Computed properties of Co5Pt3Ni2 (P2/m)

Co5Pt3Ni2 was built from Fe5Pt3Ni2 (P2/m; itself made from FePt by substitution) by replacing Fe by Co.

LDA: plane-wave DFT (VASP), gave the structure
MACE-MPA-0: machine-learned potential, relaxed for itself
PBE: all-electron DFT (FLEUR), at the LDA geometry

Computing times, on virtual CPUs of a shared server
Method | k-points | One run
LDA (VASP) | 5×13×5 | not given
PBE (FLEUR) | 5×13×5 | 18 min on 8 CPUs
MACE-MPA-0 | n/a | under 1 s on 1 CPU
One run is the wall time to compute the 10-atom cell from scratch, at fixed geometry with those k-points, plus any analysis of its bands, orbitals and charges, which differs between methods.

The density of states is a broadened average over interpolated bands, and can be 20% or more from the value at the Fermi level itself. The spins were started parallel, and another order may lie lower.

The crystal is monoclinic, P2/m (No. 10), with a = 6.205 Å, b = 2.585 Å, c = 7.541 Å, β = 105.1°. Its sites are Co 1a (0, 0, 0), 2m (0.384, 0, 0.198), 2m (0.182, 0, 0.588); Ni 2n (0.101, 1/2, 0.299); Pt 2n (0.706, 1/2, 0.110), 1h (1/2, 1/2, 1/2).

Property | LDA | MACE-MPA-0 | PBE
Formation energy (eV/atom) | −0.009 | −0.047 | n/a
Spin moment per atom (μB) | 1.06 | n/a | 1.12
Volume per atom (Å³) | 11.68 | 12.61 | n/a
Bulk modulus (GPa) | n/a | 228 | n/a
Density of states at E_F (states/eV per atom) | 1.23 | n/a | 1.10

It has no band gap in LDA, and the states at the Fermi level are mainly Co d.

At 0 K, MACE-MPA-0 finds no imaginary vibration in a supercell of 80 atoms.